Relaxed structures: BaAg2S2

Films of BaAg2S2 with (11-20) faces were cut to different thicknesses. Each has the bulk's composition, and bare surfaces. Indices refer to the conventional cell of the ordered crystal (P-3m1). The in-plane lattice was held at the bulk's, and all atoms relaxed.

The (11-20) surface of BaAg2S2 (P-3m1), 4.4 Å film, relaxed in PBE (GPAW):
10
Lattice="7.2625 0 0 0 7.6458 0 0 0 15.2083" pbc="T T F"
S 5.502 1.211 6.516
Ba 0 3.823 6.492
S 1.76 6.434 6.516
Ag 2.709 1.038 7.034
Ag 4.554 6.608 7.034
Ag 4.554 2.785 8.174
Ag 2.709 4.861 8.174
Ba 0 0 8.716
S 1.76 2.612 8.693
S 5.502 5.034 8.693

The (11-20) surface of BaAg2S2 (P-3m1), 6.6 Å film, relaxed in PBE (GPAW):
15
Lattice="7.2625 0 0 0 7.6458 0 0 0 17.4167" pbc="T T F"
Ba 0 3.823 6.393
S 5.361 1.277 6.481
S 1.902 6.369 6.481
Ag 2.879 1.168 7.074
Ag 4.383 6.477 7.074
Ba 0 0 8.708
Ag 4.901 2.506 8.708
S 1.639 2.668 8.708
S 5.624 4.977 8.708
Ag 2.361 5.14 8.708
Ag 2.879 1.168 10.343
Ag 4.383 6.477 10.343
S 5.361 1.277 10.936
S 1.902 6.369 10.936
Ba 0 3.823 11.024

The (11-20) surface of BaAg2S2 (P-3m1), 8.8 Å film, relaxed in PBE (GPAW):
20
Lattice="7.2625 0 0 0 7.6458 0 0 0 19.625" pbc="T T F"
S 5.363 1.306 6.505
Ba 0 3.823 6.485
S 1.9 6.339 6.505
Ag 2.814 1.106 6.972
Ag 4.449 6.54 6.972
Ba 0 0 8.596
Ag 4.676 2.524 8.714
S 1.79 2.626 8.686
S 5.473 5.02 8.686
Ag 2.587 5.122 8.714
S 5.473 1.197 10.939
Ag 2.587 1.299 10.911
Ag 4.676 6.347 10.911
S 1.79 6.449 10.939
Ba 0 3.823 11.029
Ag 4.449 2.717 12.653
Ag 2.814 4.929 12.653
Ba 0 0 13.14
S 1.9 2.517 13.12
S 5.363 5.129 13.12
